Relaxed structures from a DFT study of As on O's site in Cu2O (Pn-3m)

They can include metastable forms and reference structures, such as a clean host or a free molecule. Learned potentials proposed many of the starting structures, and made any amorphous part.

A periodic cell (1 As, 36 Cu and 17 O atoms, charge +1), relaxed in r2SCAN:
54
Lattice="0 -4.2466 -8.4931 -8.4931 0 4.2466 -4.2466 8.4931 0" pbc="T T T"
O -3.111 1.034 -7.479
Cu -4.253 -2.006 -6.54
Cu -2.029 -0.015 -6.416
Cu -4.16 2.121 -6.423
Cu -6.464 4.224 -6.438
O -5.142 -0.696 -5.643
O -5.26 3.233 -5.451
O -0.861 -1.036 -5.422
O -9.445 3.248 -5.202
Cu -6.142 -1.626 -4.366
Cu -4.188 0.176 -4.351
Cu -6.304 2.19 -4.371
Cu -4.158 4.236 -4.386
Cu -1.947 -2.015 -4.312
Cu -8.478 -0.043 -4.306
Cu -8.231 4.258 -4.265
Cu -10.513 2.156 -4.187
Cu -2.082 1.959 -4.06
As -7.07 -3.357 -3.415
O -7.344 1.063 -3.371
O -7.246 5.422 -3.253
O -3.289 1.056 -3.025
Cu -8.902 -2.355 -2.438
Cu -4.228 -2.112 -2.28
Cu -6.36 -0.077 -2.32
Cu -4.178 6.337 -2.235
Cu -2.152 -0.076 -2.14
Cu -8.327 1.934 -2.1
Cu -6.351 4.303 -2.111
Cu -4.364 2.13 -2.013
Cu -10.41 3.962 -1.81
O -5.379 -1.153 -1.211
O -5.237 7.378 -1.166
O -5.433 3.195 -0.975
O -9.326 2.79 -0.839
Cu -10.622 6.198 -0.197
Cu -6.409 6.386 -0.164
Cu -4.423 -0.074 -0.094
Cu -2.325 2.095 -0.005
Cu -8.486 4.146 0.049
Cu -4.23 4.253 -0.039
Cu -8.389 -0.058 0.056
Cu -0.577 0.216 0.097
Cu -6.462 2.106 0.11
O -7.574 5.471 0.915
O -3.38 0.951 1.008
O -11.624 5.239 0.995
O -7.452 1.019 1.226
Cu -6.395 4.498 1.926
Cu -8.543 6.474 2.086
Cu -8.594 2.108 2.176
Cu -10.649 4.22 2.153
Cu -6.394 0.07 2.393
O -9.663 3.152 3.254

A periodic cell (1 As, 80 Cu and 39 O atoms, charge +1), relaxed in r2SCAN:
120
Lattice="4.2466 8.4931 8.4931 8.4931 -4.2466 8.4931 4.2466 8.4931 -8.4931" pbc="T T T"
Cu 4.282 8.457 -4.321
Cu 6.392 10.531 -4.327
Cu 6.412 6.207 -4.115
O 5.341 9.495 -3.235
O 5.176 5.295 -3.135
Cu 6.309 4.244 -2.13
Cu 4.182 6.457 -2.117
Cu 6.335 8.483 -2.07
Cu 6.379 12.745 -2.085
Cu 8.424 6.329 -2.037
Cu 8.45 10.711 -2.041
O 3.354 3.546 -1.323
O 7.375 7.426 -0.991
O 7.412 11.743 -0.944
Cu 2.31 2.592 -0.118
Cu 8.397 4.232 -0.024
Cu 4.29 4.45 -0.037
Cu 10.397 6.403 0.022
Cu 12.088 4.459 0.124
Cu 6.303 6.418 0.107
Cu 8.425 8.482 0.082
Cu 6.344 10.648 0.069
Cu 10.537 10.612 0.092
Cu 8.531 12.761 0.104
As 1.369 0.885 0.855
O 5.38 1.135 1.097
O 9.354 5.312 1.104
O 9.492 9.53 1.147
O 5.26 9.592 1.103
O 9.626 13.814 1.141
O 5.252 5.386 1.206
Cu 12.278 6.116 1.816
Cu 2.137 4.238 2.012
Cu 8.497 2.138 2.118
Cu 4.221 2.166 2.09
Cu 10.465 4.231 2.126
Cu 6.327 4.273 2.187
Cu 8.349 6.405 2.177
Cu 10.599 8.479 2.168
Cu 6.285 8.552 2.212
Cu 8.422 10.595 2.193
Cu 10.653 12.682 2.16
Cu 8.503 14.82 2.192
Cu 4.211 6.468 2.256
Cu 2.327 -0.215 2.492
O 11.634 3.2 3.137
O 11.761 7.39 3.094
O 3.14 3.208 3.162
O 7.425 3.188 3.175
O 7.328 11.625 3.247
O 11.717 11.592 3.192
O 7.361 7.505 3.267
O 3.434 -1.356 3.462
Cu 10.526 2.189 4.195
Cu 4.211 4.236 4.242
Cu 8.468 4.29 4.212
Cu 10.646 6.418 4.184
Cu 12.796 8.437 4.178
Cu 10.634 10.555 4.248
Cu 8.377 0.025 4.272
Cu 6.343 2.174 4.252
Cu 6.343 6.383 4.294
Cu 8.474 8.519 4.301
Cu 8.387 12.744 4.252
Cu 12.726 12.667 4.302
Cu 4.312 -0.053 4.394
Cu 6.299 10.588 4.372
O 9.389 1.198 5.245
O 9.536 5.391 5.224
O 5.246 1.196 5.349
O 5.32 5.251 5.303
O 9.568 9.543 5.35
O 13.828 9.488 5.268
O 13.738 13.769 5.384
O 5.297 9.574 5.54
Cu 10.596 0.238 6.226
Cu 10.582 4.347 6.311
Cu 4.256 6.31 6.346
Cu 12.802 6.359 6.298
Cu 12.757 10.567 6.305
Cu 8.575 10.759 6.295
Cu 8.347 -2.082 6.425
Cu 6.266 0.097 6.411
Cu 8.373 2.195 6.396
Cu 6.343 4.241 6.436
Cu 8.523 6.423 6.357
Cu 10.666 8.49 6.375
Cu 14.819 12.655 6.357
Cu 6.343 8.584 6.709
O 11.687 11.653 7.335
O 11.626 3.311 7.405
O 11.778 7.434 7.38
O 15.921 11.603 7.381
O 7.256 -1.028 7.469
O 7.356 3.194 7.547
O 7.538 7.433 7.524
Cu 8.441 -0.007 8.448
Cu 10.566 2.219 8.44
Cu 10.678 6.401 8.429
Cu 8.504 4.243 8.514
Cu 12.701 4.315 8.501
Cu 8.698 8.451 8.529
Cu 12.786 8.511 8.473
Cu 10.681 10.619 8.467
Cu 14.868 10.565 8.461
Cu 6.485 6.357 8.584
O 9.56 1.057 9.452
O 9.645 5.304 9.474
O 13.815 9.559 9.575
Cu 8.53 2.08 10.582
Cu 10.664 4.286 10.616
Cu 8.643 6.241 10.685
Cu 12.69 6.376 10.678
Cu 10.629 8.531 10.662
Cu 14.841 8.485 10.654
O 11.601 7.401 11.736
O 11.664 3.302 11.801
Cu 10.612 2.139 12.759
Cu 10.576 6.344 12.839
Cu 12.751 4.315 12.893

A periodic cell (1 As, 36 Cu and 17 O atoms, atomic moments summing to 0.9 μB), relaxed in r2SCAN:
54
Lattice="0 -4.2466 -8.4931 -8.4931 0 4.2466 -4.2466 8.4931 0" pbc="T T T"
O -3.203 1.184 -7.474
Cu -3.955 -2.046 -6.479
Cu -6.222 0.031 -6.394
Cu -2.089 0.141 -6.44
Cu -4.201 2.242 -6.34
Cu -6.29 4.16 -6.289
O -4.791 -0.72 -5.54
O -1.097 -0.955 -5.348
O -9.504 3.247 -5.314
O -5.223 3.209 -5.144
Cu -5.762 -1.887 -4.457
Cu -10.656 2.247 -4.294
Cu -8.442 4.337 -4.296
Cu -2.075 -2.031 -4.231
Cu -8.466 -0.136 -4.247
Cu -3.958 0.267 -4.248
Cu -6.333 2.112 -4.187
Cu -4.206 4.342 -4.086
As -7.462 -2.961 -3.587
O -7.402 0.976 -3.232
O -7.369 5.348 -3.21
O -3.001 1.313 -3.089
Cu -8.491 2.094 -2.271
Cu -4.224 -2.099 -2.176
Cu -6.313 -0.003 -2.133
Cu -2.211 -0.004 -2.089
Cu -4.183 2.254 -2.063
Cu -6.392 4.248 -2.111
Cu -4.405 6.303 -2.032
Cu -10.892 4.499 -1.717
Cu -8.307 -2.233 -1.62
O -9.557 3.23 -1.314
O -5.284 -1.077 -1.066
O -5.717 7.151 -1.08
O -5.333 3.218 -1.022
Cu -10.488 2.243 -0.069
Cu -8.561 4.123 -0.058
Cu -4.496 8.204 -0.138
Cu -4.242 -0.06 0.039
Cu -8.508 0.064 -0.039
Cu -2.089 1.977 -0.044
Cu -6.36 2.099 -0.014
Cu -4.256 4.299 0.017
Cu -6.661 6.132 0.099
Cu -10.586 6.424 0.075
O -7.413 1.048 1.043
O -3.082 0.904 1.07
O -7.626 5.048 1.225
O -11.636 5.433 1.221
Cu -6.304 0.033 2.087
Cu -8.527 2.073 2.084
Cu -10.618 4.278 2.204
Cu -8.554 6.284 2.202
O -9.586 3.125 3.164

A periodic cell (1 As, 36 Cu and 17 O atoms, atomic moments summing to 0.9 μB), relaxed in r2SCAN:
54
Lattice="0 -4.2466 -8.4931 -8.4931 0 4.2466 -4.2466 8.4931 0" pbc="T T T"
O -3.275 0.902 -7.499
O -3.048 -3.026 -7.242
Cu -2.156 -0.062 -6.385
Cu -4.302 2.003 -6.401
Cu -4.312 -2.096 -6.271
Cu -6.285 4.272 -6.275
O -5.504 -1.1 -5.304
O -1.018 -1.07 -5.343
O -9.552 3.094 -5.288
O -5.273 3.106 -5.271
Cu -6.964 -2.04 -4.461
Cu -8.635 -0.051 -4.408
Cu -2.139 -2.075 -4.276
Cu -10.69 1.967 -4.341
Cu -6.386 2.032 -4.277
Cu -4.27 4.338 -4.308
Cu -4.374 -0.08 -4.244
Cu -8.55 4.229 -4.212
Cu -2.05 1.9 -4.145
Cu -12.353 4.265 -3.836
O -7.465 0.898 -3.311
O -3.233 0.904 -3.153
O -7.512 5.405 -3.216
Cu -8.756 -2.009 -2.64
As -10.932 5.499 -2.371
Cu -4.313 2.05 -2.19
Cu -10.652 3.27 -2.24
Cu -6.461 4.28 -2.221
Cu -4.198 -1.97 -2.058
Cu -6.309 0.062 -2.098
Cu -8.364 1.922 -2.075
Cu -2.063 0.037 -1.991
Cu -4.269 6.574 -2.05
O -5.425 3.142 -1.204
O -5.148 -0.823 -0.926
O -9.336 2.891 -0.86
O -5.108 7.699 -0.855
Cu -4.373 4.189 -0.124
Cu -8.451 -0.021 0.017
Cu -6.399 2.085 -0.029
Cu -2.199 2.216 -0.045
Cu -8.375 4.181 0.023
Cu -6.246 6.542 0.012
Cu -4.092 0.193 0.15
Cu -10.6 6.623 0.055
O -7.369 5.414 0.949
O -11.813 5.546 0.981
O -7.413 1.062 1.132
Cu -6.415 4.27 2.046
Cu -10.798 4.399 1.984
Cu -8.569 2.171 2.052
Cu -8.455 6.39 2.074
Cu -6.329 0.003 2.18
O -9.777 3.237 2.965

A periodic cell (1 As, 36 Cu and 17 O atoms, charge +1), relaxed in HSE06:
54
Lattice="0 -4.2466 -8.4931 -8.4931 0 4.2466 -4.2466 8.4931 0" pbc="T T T"
O -3.155 1.193 -7.478
Cu -4.177 -2.062 -6.503
Cu -4.183 2.274 -6.414
Cu -6.27 4.317 -6.386
Cu -2.256 0.118 -6.303
O -5.283 -0.963 -5.542
O -9.449 3.178 -5.356
O -5.271 3.24 -5.303
O -1.387 -0.853 -5.021
Cu -6.406 -2.168 -4.649
Cu -8.473 -0.052 -4.375
Cu -4.353 -0.005 -4.291
Cu -6.345 2.129 -4.324
Cu -10.551 2.206 -4.274
Cu -8.473 4.228 -4.234
Cu -4.266 4.287 -4.185
Cu -2.349 -2.044 -4.027
Cu -2.148 1.885 -4.034
O -7.386 0.987 -3.344
O -3.363 0.917 -3.056
O -7.622 5.303 -3.046
As -7.21 -3.118 -2.754
Cu -6.441 -0.122 -2.219
Cu -8.357 1.876 -2.08
Cu -4.314 2.132 -2.095
Cu -6.428 4.314 -2.079
Cu -8.938 6.225 -2.126
Cu -4.291 6.433 -2.059
Cu -2.16 -0.007 -2.022
Cu -8.735 -1.891 -1.777
Cu -10.369 3.77 -1.778
O -5.275 3.302 -1.087
O -5.422 -1.024 -0.986
O -5.197 7.595 -0.971
O -9.292 2.695 -0.736
Cu -6.263 2.159 -0.051
Cu -4.207 -0.006 -0.034
Cu -2.046 2.112 -0.036
Cu -8.409 4.1 0.048
Cu -4.2 4.357 -0.038
Cu -6.303 6.494 -0.028
Cu -8.53 0.037 0.12
Cu -10.706 6.422 0.115
O -7.438 5.4 0.885
O -7.281 1.063 1.013
O -3.107 1.061 1.021
O -11.74 5.333 1.167
Cu -6.342 4.367 1.932
Cu -6.2 0.007 2.039
Cu -8.396 2.137 2.02
Cu -8.451 6.392 2.023
Cu -10.637 4.228 2.115
O -9.529 3.134 3.076
Cu -8.083 0.28 3.801

A periodic cell (1 As, 36 Cu and 17 O atoms, net moment 1 μB), relaxed in HSE06:
54
Lattice="0 -4.2466 -8.4931 -8.4931 0 4.2466 -4.2466 8.4931 0" pbc="T T T"
O -3.253 0.968 -7.488
Cu -4.264 -2.04 -6.375
Cu -2.166 -0.039 -6.387
Cu -4.349 1.992 -6.403
Cu -6.289 4.28 -6.307
O -5.446 -1 -5.444
O -1.046 -1.06 -5.349
O -9.546 3.148 -5.267
O -5.319 3.099 -5.291
Cu -6.858 -1.955 -4.542
Cu -8.606 -0.001 -4.407
Cu -2.119 -2.092 -4.271
Cu -4.357 -0.079 -4.272
Cu -10.658 2.032 -4.298
Cu -6.41 2.047 -4.264
Cu -4.26 4.274 -4.33
Cu -8.609 4.307 -4.162
Cu -2.099 1.853 -4.087
Cu -12.39 4.311 -3.91
O -7.459 0.911 -3.281
O -7.451 5.38 -3.193
O -3.268 0.852 -3.1
As -10.837 5.457 -2.564
Cu -8.607 -1.94 -2.538
Cu -6.411 4.263 -2.185
Cu -6.323 -0.007 -2.109
Cu -8.397 1.897 -2.057
Cu -4.303 2.035 -2.147
Cu -10.728 3.271 -2.069
Cu -4.235 6.515 -2.086
Cu -4.135 -1.989 -2.041
Cu -2.059 -0.018 -1.993
O -5.38 3.146 -1.16
O -5.16 -0.879 -0.932
O -5.093 7.628 -0.882
O -9.357 2.804 -0.795
Cu -4.324 4.206 -0.099
Cu -8.461 -0.041 0.012
Cu -6.375 2.083 -0.018
Cu -2.116 2.206 -0.049
Cu -8.459 4.193 0.001
Cu -10.617 6.515 -0.033
Cu -6.281 6.515 -0.02
Cu -4.111 0.161 0.134
O -7.463 5.447 0.908
O -11.792 5.468 0.952
O -7.409 1.039 1.105
O -3.032 1.205 1.188
Cu -8.56 2.134 2.041
Cu -6.444 4.339 1.969
Cu -10.752 4.353 1.967
Cu -8.496 6.432 2.068
Cu -6.349 0.011 2.196
O -9.698 3.245 2.98

A periodic cell (1 As, 36 Cu and 17 O atoms, charge -1), relaxed in HSE06:
54
Lattice="0 -4.2466 -8.4931 -8.4931 0 4.2466 -4.2466 8.4931 0" pbc="T T T"
O -3.202 1.167 -7.535
Cu -4.146 -2.066 -6.513
Cu -4.214 2.238 -6.418
Cu -2.265 0.148 -6.349
Cu -6.285 4.27 -6.308
O -5.232 -0.901 -5.642
O -9.394 3.211 -5.242
O -5.272 3.184 -5.241
O -1.383 -0.772 -5.045
Cu -6.287 -1.972 -4.542
Cu -8.477 -0.052 -4.288
Cu -4.352 0.044 -4.345
Cu -6.348 2.092 -4.258
Cu -10.529 2.181 -4.256
Cu -4.19 4.27 -4.233
Cu -2.319 -2.012 -4.083
Cu -2.149 1.973 -4.07
Cu -8.384 4.268 -4.141
O -7.369 0.965 -3.25
O -3.392 1.021 -3.128
O -7.506 5.387 -2.992
As -7.349 -3.124 -2.923
Cu -9.284 6.021 -2.415
Cu -4.202 6.355 -2.226
Cu -6.309 -0.026 -2.098
Cu -2.232 0.014 -2.138
Cu -8.352 1.918 -2.055
Cu -4.348 2.147 -2.081
Cu -6.407 4.288 -2.068
Cu -8.764 -1.855 -1.787
Cu -10.426 3.842 -1.805
O -5.32 7.411 -1.258
O -5.177 -1.018 -1.046
O -5.345 3.233 -1.027
O -9.306 2.78 -0.766
Cu -4.232 4.313 -0.066
Cu -6.355 6.448 -0.118
Cu -4.144 0.022 0.012
Cu -6.316 2.089 0.027
Cu -2.045 2.117 -0.011
Cu -10.511 6.459 0.023
Cu -8.517 0.053 0.129
Cu -8.428 4.154 0.056
O -7.475 5.451 0.916
O -11.574 5.332 1.024
O -7.313 1.016 1.125
O -3.057 1.048 1.07
Cu -6.366 4.403 1.911
Cu -10.571 4.246 2.083
Cu -8.436 6.438 2.099
Cu -6.234 0 2.197
Cu -8.401 2.076 2.174
O -9.538 3.168 3.127
Cu -12.687 8.399 4.072

A periodic cell (1 As, 36 Cu and 17 O atoms, charge +1), relaxed in DD-RSH-CAM:
54
Lattice="0 -4.2466 -8.4931 -8.4931 0 4.2466 -4.2466 8.4931 0" pbc="T T T"
O -3.169 1.202 -7.493
Cu -4.148 -2.066 -6.52
Cu -4.192 2.293 -6.446
Cu -6.258 4.314 -6.425
Cu -2.272 0.156 -6.293
O -5.232 -0.961 -5.551
O -9.455 3.166 -5.356
O -5.279 3.242 -5.33
O -1.411 -0.817 -5.009
Cu -6.38 -2.14 -4.628
Cu -8.452 -0.036 -4.353
Cu -4.337 0.021 -4.295
Cu -6.341 2.141 -4.325
Cu -10.571 2.203 -4.293
Cu -8.508 4.224 -4.226
Cu -4.275 4.272 -4.2
Cu -2.362 -2.036 -4.042
Cu -2.134 1.904 -4.013
O -7.367 0.997 -3.327
O -3.381 0.964 -3.05
O -7.628 5.299 -3.065
As -7.238 -3.106 -2.751
Cu -6.434 -0.145 -2.235
Cu -8.336 1.88 -2.057
Cu -4.341 2.152 -2.075
Cu -6.447 4.297 -2.087
Cu -8.823 6.285 -2.105
Cu -4.287 6.397 -2.1
Cu -2.192 -0.007 -2.047
Cu -8.786 -1.87 -1.78
Cu -10.361 3.751 -1.755
O -5.315 3.295 -1.061
O -5.421 -1.043 -1
O -5.226 7.553 -1.043
O -9.266 2.696 -0.711
Cu -6.315 6.473 -0.06
Cu -4.214 -0.015 -0.049
Cu -6.283 2.144 -0.014
Cu -2.031 2.106 -0.045
Cu -4.214 4.355 -0.044
Cu -8.546 0.049 0.138
Cu -8.391 4.101 0.076
Cu -10.698 6.377 0.085
O -7.416 5.397 0.914
O -3.099 1.053 0.99
O -7.298 1.052 1.053
O -11.726 5.295 1.149
Cu -6.302 4.369 1.941
Cu -8.435 6.393 2.036
Cu -6.218 -0.01 2.056
Cu -8.395 2.139 2.056
Cu -10.626 4.218 2.124
O -9.509 3.153 3.106
Cu -8.125 0.245 3.81

A periodic cell (1 As, 36 Cu and 17 O atoms, charge -1), relaxed in DD-RSH-CAM:
54
Lattice="0 -4.2466 -8.4931 -8.4931 0 4.2466 -4.2466 8.4931 0" pbc="T T T"
O -3.189 1.161 -7.517
Cu -4.111 -2.056 -6.517
Cu -4.223 2.229 -6.422
Cu -2.244 0.156 -6.327
Cu -6.285 4.264 -6.341
O -5.16 -0.874 -5.632
O -9.419 3.178 -5.276
O -5.288 3.182 -5.261
O -1.361 -0.777 -5.036
Cu -6.232 -1.929 -4.537
Cu -8.457 -0.041 -4.27
Cu -4.308 0.082 -4.331
Cu -6.346 2.1 -4.254
Cu -10.54 2.166 -4.265
Cu -4.205 4.263 -4.253
Cu -8.404 4.234 -4.192
Cu -2.3 -2.027 -4.099
Cu -2.138 1.989 -4.058
O -7.353 0.979 -3.233
O -3.385 1.068 -3.101
O -7.495 5.331 -3.062
As -7.344 -3.115 -2.986
Cu -9.2 6.056 -2.381
Cu -4.235 6.333 -2.232
Cu -6.311 -0.022 -2.084
Cu -2.269 -0.008 -2.144
Cu -4.355 2.173 -2.054
Cu -6.411 4.27 -2.081
Cu -8.35 1.923 -2.047
Cu -8.737 -1.845 -1.803
Cu -10.423 3.868 -1.826
O -5.37 7.376 -1.275
O -5.212 -1.017 -1.01
O -5.359 3.247 -1.002
O -9.319 2.795 -0.781
Cu -4.269 8.369 -0.164
Cu -6.406 6.41 -0.149
Cu -4.159 0.024 0.021
Cu -2.031 2.127 -0.019
Cu -4.23 4.316 -0.046
Cu -10.547 6.435 0.026
Cu -6.325 2.103 0.053
Cu -8.425 4.142 0.059
Cu -8.526 0.071 0.155
O -7.462 5.411 0.939
O -3.051 1.053 1.044
O -11.601 5.309 1.031
O -7.323 1.032 1.148
Cu -6.324 4.399 1.929
Cu -10.577 4.253 2.093
Cu -8.44 6.409 2.087
Cu -6.253 -0.011 2.19
Cu -8.405 2.101 2.183
O -9.528 3.199 3.138

A periodic cell (36 Cu and 18 O atoms), relaxed in HSE06:
54
Lattice="0 -4.2466 -8.4931 -8.4931 0 4.2466 -4.2466 8.4931 0" pbc="T T T"
O -3.212 1.061 -7.449
Cu -4.275 -2.131 -6.384
Cu -2.156 -0.005 -6.387
Cu -4.266 2.118 -6.376
Cu -6.379 4.24 -6.364
O -5.359 -1.068 -5.347
O -1.099 -1.062 -5.321
O -9.56 3.18 -5.306
O -5.322 3.173 -5.305
Cu -6.397 -2.131 -4.255
Cu -2.15 -2.125 -4.252
Cu -8.525 -0.016 -4.272
Cu -4.299 -0.02 -4.268
Cu -10.63 2.119 -4.254
Cu -6.395 2.111 -4.257
Cu -8.491 -4.241 -4.238
Cu -2.16 2.086 -4.242
Cu -8.504 4.245 -4.241
Cu -4.263 4.241 -4.244
O -7.427 -3.191 -3.163
O -7.465 1.046 -3.208
O -3.233 1.026 -3.191
O -7.45 5.313 -3.177
Cu -8.511 -2.13 -2.125
Cu -4.271 -2.117 -2.122
Cu -6.401 -0.005 -2.137
Cu -2.144 -0.007 -2.128
Cu -8.518 2.097 -2.129
Cu -4.281 2.102 -2.132
Cu -10.624 4.224 -2.106
Cu -6.391 4.242 -2.126
Cu -4.255 6.381 -2.125
O -5.333 -1.051 -1.066
O -5.334 3.172 -1.071
O -5.301 7.457 -1.062
O -9.571 3.14 -1.042
Cu -8.518 -0.013 -0.011
Cu -4.262 0.001 0.001
Cu -6.392 2.107 -0.008
Cu -2.144 2.111 -0.008
Cu -8.514 4.237 -0.011
Cu -4.273 4.241 -0.015
Cu -10.636 6.374 -0.004
Cu -6.377 6.389 -0.021
O -7.454 5.328 1.024
O -7.446 1.039 1.055
O -3.194 1.055 1.069
O -11.697 5.312 1.059
Cu -6.378 -0.012 2.122
Cu -8.514 2.102 2.106
Cu -10.641 4.237 2.11
Cu -6.41 4.25 2.085
Cu -8.508 6.375 2.107
O -9.584 3.163 3.16

A periodic cell (1 As, 36 Cu and 17 O atoms, charge -1), relaxed in HSE06:
54
Lattice="0 -4.2466 -8.4931 -8.4931 0 4.2466 -4.2466 8.4931 0" pbc="T T T"
O -3.265 1.213 -7.495
Cu -4.114 -2.076 -6.496
Cu -2.273 0.166 -6.379
Cu -4.226 2.283 -6.333
Cu -6.27 4.256 -6.254
O -5.061 -0.785 -5.626
O -1.358 -0.829 -5.159
O -9.475 3.247 -5.243
O -5.222 3.263 -5.127
Cu -6.063 -1.864 -4.505
Cu -8.506 -0.081 -4.306
Cu -4.224 0.156 -4.297
Cu -6.307 2.116 -4.221
Cu -10.603 2.222 -4.238
Cu -8.448 4.283 -4.151
Cu -2.253 -2.038 -4.132
Cu -2.09 2.025 -4.097
Cu -4.152 4.348 -4.096
O -7.345 0.936 -3.311
As -7.274 -3.08 -3.12
O -3.277 1.11 -3.055
O -7.437 5.329 -3.051
Cu -4.195 6.376 -2.18
Cu -6.315 -0.042 -2.125
Cu -2.223 -0.031 -2.088
Cu -8.331 1.9 -2.125
Cu -8.821 -1.896 -2.028
Cu -4.309 2.169 -2.008
Cu -10.327 3.898 -1.989
Cu -6.377 4.244 -2.042
Cu -8.511 6.418 -2.014
O -5.417 7.288 -1.171
O -5.337 -1.039 -0.941
O -9.304 2.806 -0.886
O -5.366 3.192 -0.946
Cu -10.96 6.021 -0.791
Cu -2.096 2.064 0.013
Cu -4.266 4.314 -0.011
Cu -6.479 6.336 -0.042
Cu -4.409 8.342 -0.021
Cu -8.553 0.01 0.08
Cu -4.265 -0.03 0.108
Cu -6.379 2.059 0.079
Cu -8.478 4.119 0.069
O -7.567 5.356 1.049
O -11.49 5.48 1.043
O -7.427 0.994 1.131
O -3.09 0.962 1.099
Cu -6.359 4.389 2
Cu -10.587 4.305 2.094
Cu -6.323 0.033 2.213
Cu -8.501 2.06 2.182
Cu -8.507 6.417 2.173
O -9.626 3.155 3.144

A periodic cell (1 As, 36 Cu and 17 O atoms, net moment 1 μB), relaxed in DD-RSH-CAM:
54
Lattice="0 -4.2466 -8.4931 -8.4931 0 4.2466 -4.2466 8.4931 0" pbc="T T T"
O -3.199 1.146 -7.509
Cu -4.136 -2.064 -6.531
Cu -4.231 2.2 -6.416
Cu -6.334 4.237 -6.369
Cu -2.251 0.127 -6.342
O -5.117 -0.827 -5.647
O -9.516 3.171 -5.346
O -5.318 3.165 -5.302
O -1.37 -0.819 -5.065
Cu -6.057 -1.898 -4.472
Cu -8.525 -0.048 -4.333
Cu -4.262 0.105 -4.33
Cu -10.58 2.146 -4.282
Cu -6.383 2.094 -4.303
Cu -8.476 4.202 -4.256
Cu -4.279 4.236 -4.254
Cu -2.28 -2.085 -4.14
Cu -2.142 1.95 -4.059
O -7.412 0.98 -3.316
O -7.47 5.227 -3.139
O -3.335 1.018 -3.05
As -7.2 -3.036 -2.94
Cu -6.343 -0.042 -2.216
Cu -4.236 6.35 -2.19
Cu -2.21 -0.047 -2.083
Cu -8.384 1.896 -2.095
Cu -6.385 4.211 -2.107
Cu -8.534 6.331 -2.119
Cu -4.329 2.134 -2.044
Cu -8.744 -1.86 -1.855
Cu -10.323 3.935 -1.8
O -5.316 7.375 -1.151
O -5.301 -1.036 -1.045
O -5.337 3.218 -1.008
O -9.327 2.739 -0.798
Cu -10.701 6.37 -0.163
Cu -6.412 6.367 -0.107
Cu -4.251 0.006 0.015
Cu -6.34 2.105 0.046
Cu -2.093 2.098 -0.038
Cu -4.226 4.3 -0.048
Cu -4.274 8.4 0.015
Cu -8.56 0.043 0.141
Cu -8.431 4.065 0.065
O -7.52 5.363 0.94
O -3.117 1.014 1.023
O -11.661 5.325 0.98
O -7.37 1.038 1.126
Cu -6.353 4.381 1.936
Cu -6.344 -0.041 2.134
Cu -10.646 4.24 2.063
Cu -8.511 6.374 2.058
Cu -8.447 2.085 2.187
O -9.6 3.168 3.106
